Relaxed structures from a DFT study of B on C's site in SiC (F-43m)

They can include metastable forms, forms that only their symmetry keeps from distorting, and reference structures, such as a clean host or a free molecule. Many lattices were held, and may come from another functional.

A supercell with the defect (1 B, 31 C and 32 Si atoms, charge -1), relaxed in r2SCAN:
64
Lattice="0 8.7081 0 -8.7081 0 0 0 0 8.7081" pbc="T T T"
Si -4.348 4.36 0.002
Si -2.181 6.527 0.002
B -7.621 1.088 1.089
C -3.266 1.088 1.089
C -5.423 3.285 1.087
C -1.11 3.285 1.092
C -7.62 5.442 1.089
C -3.266 5.442 1.089
C -5.423 7.598 1.092
C -1.11 7.598 1.087
Si -2.172 0 2.177
Si -4.357 2.179 2.177
Si -0.01 2.189 2.187
Si -6.53 4.351 2.177
Si -2.181 4.36 2.174
Si -4.348 6.527 2.174
Si 0 6.536 2.177
Si -6.519 8.698 2.187
C -5.423 1.085 3.287
C -1.11 1.09 3.287
C -7.623 3.285 3.287
C -3.267 3.267 3.269
C -5.441 5.442 3.269
C -1.092 5.442 3.269
C -7.618 7.598 3.287
C -3.266 7.616 3.269
Si 0 0 4.349
Si -6.53 2.179 4.349
Si -4.348 0.003 4.358
Si -2.181 2.175 4.358
Si -8.705 4.36 4.358
Si -4.354 4.354 4.353
Si -6.533 6.527 4.358
Si -2.175 6.533 4.353
C -7.62 1.088 5.443
C -3.266 1.088 5.443
C -5.441 3.267 5.443
C -1.092 3.267 5.444
C -7.621 5.442 5.443
C -3.266 5.442 5.443
C -5.441 7.616 5.444
C -1.092 7.617 5.443
Si -6.53 0 6.534
Si -2.181 0.003 6.525
Si -4.348 2.175 6.525
Si 0 2.179 6.534
Si -6.533 4.36 6.525
Si -2.175 4.354 6.531
Si -8.705 6.527 6.525
Si -4.354 6.533 6.531
C -5.423 1.09 7.6
C -1.11 1.085 7.6
C -7.618 3.285 7.6
C -3.266 3.267 7.618
C -5.441 5.442 7.618
C -1.092 5.442 7.618
C -7.623 7.598 7.6
C -3.267 7.616 7.618
Si -4.357 0 8.707
Si -6.519 2.189 8.696
Si -2.172 2.179 8.707
Si 0 4.351 8.707
Si -6.53 6.536 8.707
Si -0.01 8.698 8.696

A supercell with the defect (1 B, 107 C and 108 Si atoms, charge -1), relaxed in r2SCAN:
216
Lattice="0 13.0622 0 -13.0622 0 0 0 0 13.0622" pbc="T T T"
Si -8.714 -0.001 -0.001
Si -4.352 0 0
Si -6.533 2.177 0
Si -2.171 2.178 -0.001
Si -0.001 4.348 -0.001
Si -8.702 4.361 0.002
Si -4.354 4.355 0
Si -10.885 6.529 0
Si -6.529 6.534 0
Si -2.178 6.531 -0.001
Si -8.707 8.708 0
Si -4.356 8.706 0
Si 0 8.711 0
Si -10.884 10.892 -0.001
Si -6.531 10.884 -0.001
Si -2.184 10.879 0.002
B -11.974 1.088 1.089
C -7.621 1.088 1.089
C -3.265 1.088 1.089
C -9.774 3.288 1.086
C -5.443 3.266 1.089
C -1.112 3.289 1.091
C -11.974 5.442 1.089
C -7.612 5.451 1.088
C -3.274 5.451 1.089
C -9.796 7.619 1.089
C -5.443 7.62 1.089
C -1.089 7.62 1.089
C -11.974 9.797 1.089
C -7.611 9.788 1.089
C -3.274 9.788 1.088
C -9.773 11.95 1.091
C -5.443 11.973 1.089
C -1.112 11.951 1.086
Si -6.533 0 2.177
Si -2.17 0 2.177
Si -8.714 2.178 2.178
Si -4.352 2.177 2.177
Si -0.012 2.19 2.189
Si -10.884 4.348 2.178
Si -6.531 4.355 2.177
Si -2.184 4.361 2.175
Si -8.707 6.531 2.177
Si -4.357 6.534 2.177
Si 0 6.529 2.177
Si -10.885 8.711 2.177
Si -6.528 8.706 2.177
Si -2.178 8.708 2.177
Si -8.701 10.879 2.175
Si -4.354 10.884 2.177
Si 0 10.892 2.177
Si -10.872 13.05 2.189
C -9.773 1.086 3.289
C -5.443 1.088 3.266
C -1.112 1.091 3.289
C -11.977 3.289 3.289
C -7.617 3.267 3.268
C -3.27 3.269 3.269
C -9.795 5.445 3.268
C -5.443 5.444 3.267
C -1.092 5.446 3.269
C -11.974 7.62 3.266
C -7.618 7.619 3.267
C -3.267 7.62 3.267
C -9.794 9.793 3.269
C -5.442 9.795 3.267
C -1.09 9.794 3.267
C -11.971 11.951 3.289
C -7.616 11.97 3.269
C -3.268 11.972 3.267
Si 0 0 4.347
Si -10.884 2.178 4.348
Si -8.701 0.002 4.361
Si -4.354 0 4.355
Si -6.531 2.178 4.355
Si -2.184 2.175 4.361
Si -13.06 4.361 4.361
Si -8.708 4.354 4.354
Si -4.355 4.355 4.355
Si -10.885 6.531 4.355
Si -6.531 6.531 4.354
Si -2.178 6.532 4.355
Si -8.707 8.707 4.355
Si -4.354 8.709 4.354
Si 0 8.708 4.355
Si -10.887 10.879 4.361
Si -6.53 10.885 4.355
Si -2.176 10.886 4.353
C -11.974 1.088 5.442
C -9.795 3.267 5.446
C -5.443 3.267 5.445
C -1.092 3.269 5.447
C -7.619 5.443 5.444
C -3.267 5.444 5.444
C -9.795 7.619 5.445
C -5.443 7.62 5.444
C -1.09 7.62 5.444
C -7.618 9.795 5.444
C -3.266 9.796 5.444
C -9.794 11.97 5.447
C -5.442 11.972 5.444
C -1.09 11.972 5.445
C -7.611 1.088 5.451
C -3.274 1.089 5.451
C -11.975 5.451 5.451
C -11.973 9.788 5.451
Si -10.885 0 6.529
Si -6.528 0 6.534
Si -2.178 0 6.531
Si -8.707 2.178 6.531
Si -4.356 2.177 6.534
Si 0 2.177 6.529
Si -10.885 4.355 6.531
Si -6.531 4.355 6.531
Si -2.178 4.355 6.532
Si -8.708 6.531 6.531
Si -4.354 6.531 6.531
Si 0 6.534 6.534
Si -10.885 8.706 6.534
Si -6.531 8.708 6.531
Si -2.177 8.708 6.531
Si -8.707 10.885 6.532
Si -4.354 10.885 6.531
Si 0 10.884 6.531
C -9.796 1.088 7.62
C -5.443 1.088 7.62
C -1.089 1.088 7.62
C -11.974 3.266 7.62
C -7.618 3.267 7.62
C -3.267 3.267 7.62
C -9.795 5.444 7.62
C -5.443 5.443 7.62
C -1.09 5.444 7.62
C -11.974 7.62 7.62
C -7.619 7.619 7.62
C -3.266 7.62 7.62
C -9.795 9.795 7.62
C -5.443 9.796 7.62
C -1.09 9.795 7.619
C -11.974 11.973 7.62
C -7.618 11.972 7.62
C -3.267 11.972 7.619
Si -8.707 0 8.708
Si -4.357 0 8.705
Si 0 0 8.71
Si -10.885 2.177 8.71
Si -6.529 2.177 8.706
Si -2.178 2.178 8.708
Si -8.708 4.355 8.707
Si -4.354 4.355 8.708
Si 0 4.355 8.708
Si -10.885 6.534 8.706
Si -6.531 6.531 8.708
Si -2.177 6.531 8.708
Si -8.708 8.708 8.708
Si -4.354 8.708 8.708
Si 0 8.706 8.705
Si -10.885 10.884 8.708
Si -6.531 10.885 8.708
Si -2.178 10.885 8.707
C -11.974 1.088 9.798
C -7.612 1.089 9.789
C -3.274 1.088 9.788
C -9.794 3.269 9.793
C -5.443 3.267 9.795
C -1.09 3.267 9.794
C -7.619 5.444 9.796
C -3.267 5.443 9.796
C -11.973 5.451 9.789
C -9.795 7.62 9.795
C -5.443 7.619 9.796
C -1.09 7.619 9.795
C -11.975 9.788 9.788
C -7.619 9.796 9.796
C -3.267 9.795 9.795
C -9.795 11.972 9.794
C -5.443 11.972 9.795
C -1.092 11.97 9.793
Si -10.884 -0.001 10.891
Si -6.531 0 10.884
Si -2.184 0.002 10.878
Si -8.702 2.175 10.879
Si -4.354 2.178 10.884
Si -0.001 2.178 10.891
Si -10.887 4.361 10.879
Si -6.53 4.355 10.885
Si -2.177 4.354 10.885
Si -8.708 6.532 10.885
Si -4.354 6.531 10.885
Si 0 6.531 10.884
Si -10.885 8.708 10.884
Si -6.531 8.708 10.885
Si -2.178 8.707 10.884
Si -13.06 10.879 10.878
Si -8.708 10.885 10.885
Si -4.355 10.885 10.884
C -9.774 1.091 11.951
C -5.443 1.088 11.973
C -1.112 1.086 11.95
C -11.971 3.288 11.951
C -7.616 3.269 11.971
C -3.269 3.267 11.972
C -9.794 5.446 11.971
C -5.443 5.444 11.972
C -1.09 5.445 11.972
C -11.974 7.619 11.973
C -7.618 7.62 11.972
C -3.267 7.619 11.972
C -9.795 9.794 11.972
C -5.443 9.795 11.972
C -1.092 9.793 11.971
C -11.977 11.95 11.95
C -7.617 11.972 11.972
C -3.27 11.97 11.971
Si -10.873 2.189 13.05
Si -0.012 13.05 13.049

A supercell with the defect (1 B, 31 C and 32 Si atoms, charge -1), relaxed in HSE06 with r2SCAN's correction to the forces for the k-mesh:
64
Lattice="0 8.6873 0 -8.6873 0 0 0 0 8.6873" pbc="T T T"
Si -4.337 4.35 0.001
Si -2.176 6.511 0.001
B -7.602 1.085 1.087
C -3.259 1.085 1.087
C -5.41 3.277 1.084
C -1.107 3.277 1.09
C -7.602 5.429 1.087
C -3.259 5.429 1.087
C -5.41 7.58 1.09
C -1.107 7.58 1.084
Si -2.166 0 2.171
Si -4.347 2.173 2.171
Si -0.011 2.185 2.183
Si -6.514 4.34 2.171
Si -2.176 4.35 2.169
Si -4.338 6.511 2.169
Si 0 6.521 2.171
Si -6.502 8.676 2.183
C -5.41 1.082 3.279
C -1.107 1.088 3.279
C -7.605 3.277 3.279
C -3.259 3.259 3.261
C -5.428 5.428 3.261
C -1.089 5.429 3.261
C -7.599 7.58 3.279
C -3.258 7.598 3.261
Si -4.338 0.003 4.348
Si 0 0 4.338
Si -6.514 2.173 4.338
Si -2.176 2.171 4.348
Si -8.684 4.35 4.348
Si -4.343 4.344 4.342
Si -6.517 6.511 4.348
Si -2.17 6.517 4.342
C -7.602 1.085 5.43
C -3.259 1.085 5.43
C -5.428 3.259 5.43
C -1.089 3.259 5.431
C -7.602 5.429 5.43
C -3.259 5.429 5.431
C -5.428 7.598 5.431
C -1.089 7.598 5.43
Si -6.514 0 6.519
Si -2.176 0.003 6.509
Si -4.337 2.171 6.509
Si 0 2.173 6.519
Si -6.517 4.35 6.509
Si -2.17 4.344 6.515
Si -8.684 6.511 6.509
Si -4.343 6.517 6.515
C -5.41 1.088 7.582
C -1.107 1.082 7.582
C -7.599 3.277 7.582
C -3.258 3.259 7.6
C -5.428 5.429 7.6
C -1.089 5.428 7.6
C -7.605 7.58 7.582
C -3.259 7.598 7.6
Si -4.347 0 8.686
Si -6.502 2.185 8.674
Si -2.166 2.173 8.686
Si 0.001 4.34 8.686
Si -6.514 6.521 8.686
Si -0.011 8.676 8.674

A supercell with the defect (1 B, 31 C and 32 Si atoms, charge -1), relaxed in PBEsol with r2SCAN's correction to the forces for the k-mesh:
64
Lattice="0 8.7165 0 -8.7165 0 0 0 0 8.7165" pbc="T T T"
Si -4.352 4.364 0.001
Si -2.184 6.533 0.001
B -7.628 1.089 1.09
C -3.27 1.089 1.09
C -5.429 3.288 1.087
C -1.111 3.288 1.094
C -7.628 5.447 1.091
C -3.27 5.447 1.09
C -5.429 7.606 1.094
C -1.111 7.606 1.087
Si -2.173 0 2.179
Si -4.362 2.181 2.179
Si -0.011 2.193 2.191
Si -6.536 4.355 2.179
Si -2.184 4.365 2.176
Si -4.352 6.533 2.176
Si 0 6.543 2.179
Si -6.524 8.705 2.191
C -5.429 1.085 3.29
C -1.111 1.092 3.29
C -7.631 3.288 3.29
C -3.27 3.27 3.272
C -5.447 5.447 3.272
C -1.092 5.447 3.272
C -7.625 7.606 3.29
C -3.269 7.624 3.272
Si -4.352 0.003 4.363
Si 0 0 4.353
Si -6.536 2.181 4.353
Si -2.184 2.178 4.363
Si -8.713 4.365 4.363
Si -4.358 4.358 4.357
Si -6.539 6.533 4.363
Si -2.177 6.539 4.357
C -7.628 1.089 5.449
C -3.27 1.089 5.449
C -5.447 3.27 5.449
C -1.093 3.27 5.449
C -7.628 5.447 5.449
C -3.27 5.447 5.449
C -5.447 7.624 5.449
C -1.092 7.624 5.448
Si -6.536 0 6.541
Si -2.184 0.003 6.531
Si -4.352 2.178 6.531
Si 0 2.181 6.541
Si -6.539 4.364 6.531
Si -2.178 4.358 6.537
Si -8.713 6.533 6.531
Si -4.358 6.539 6.537
C -5.429 1.092 7.608
C -1.111 1.086 7.608
C -7.625 3.288 7.608
C -3.269 3.27 7.626
C -5.447 5.447 7.626
C -1.093 5.447 7.626
C -7.631 7.606 7.608
C -3.27 7.624 7.626
Si -4.362 0 8.715
Si -6.524 2.193 8.703
Si -2.174 2.181 8.715
Si 0 4.354 8.715
Si -6.536 6.543 8.715
Si -0.011 8.705 8.703
